Triclinic HgGe2O5 from first principles

HgGe2O5 was modelled from CdGe2O5 (P-1) by replacing Cd by Hg.

VASP relaxed the cell in r2SCAN, with PBE PAW potentials (O, Ge_d, Hg), a 520 eV cutoff, Gaussian smearing of 0.02 eV. That geometry also served for the hybrid HSE06 (VASP). A copy was also relaxed with PBEsol (VASP).

Computing times, on virtual CPUs of a shared Intel Xeon server
Method | k-points | One run
r2SCAN (VASP) | 5×5×4 | not given
r2SCAN (GPAW) | 5×5×4 | 11 min on 8 CPUs
PBEsol (VASP) | 5×5×4 | not given
r2SCAN+rVV10 (VASP) | 5×5×4 | not given
revPBE0 (VASP) | 3×3×2 | not given
HSE06 (VASP) | 3×3×2 | not given
One run is the wall time to compute the 16-atom cell from scratch, at fixed geometry with those k-points, plus any analysis of its bands, orbitals and charges, which differs between methods.

Spin-orbit coupling is left out of the properties listed below, though the crystal holds Hg.

Band gap (eV): r2SCAN gives 1.48, HSE06 gives 2.60, PBEsol gives 0.98
Formation energy (eV/atom): r2SCAN gives −1.454, PBEsol gives −1.385
Volume per atom (Å³): r2SCAN gives 11.79, PBEsol gives 11.80
Harmonic-mean electron mass (m_e): r2SCAN gives 0.247, PBEsol gives 0.240
Harmonic-mean hole mass (m_e): PBEsol gives 2.91

In r2SCAN the gap is indirect; the valence edge is mainly O p; the conduction edge is mainly Hg s, O s and Ge s. revPBE0 typically makes a semiconductor's gap 0.6 eV too wide. The hybrid revPBE0 in the program VASP disagrees on the band gap, giving 3.38 eV.

At 0 K, the machine-learned potential MACE-MPA-0+D3(BJ) finds no imaginary vibration in a supercell of 64 atoms.

The crystal is triclinic, P-1 (No. 2), with a = 5.466 Å, b = 5.556 Å, c = 7.076 Å, α = 105.4°, β = 104.3°, γ = 104.8°. Its sites are O 2i (0.920, 0.312, 0.111), 2i (0.085, 0.947, 0.255), 2i (0.271, 0.354, 0.610), 2i (0.724, 0.134, 0.408), 2i (0.364, 0.217, 0.060); Ge 1a (0, 0, 0), 1b (0, 0, 1/2), 2i (0.684, 0.316, 0.242); Hg 2i (0.334, 0.686, 0.245). Hg has 7 O at 2.23 to 2.65 Å.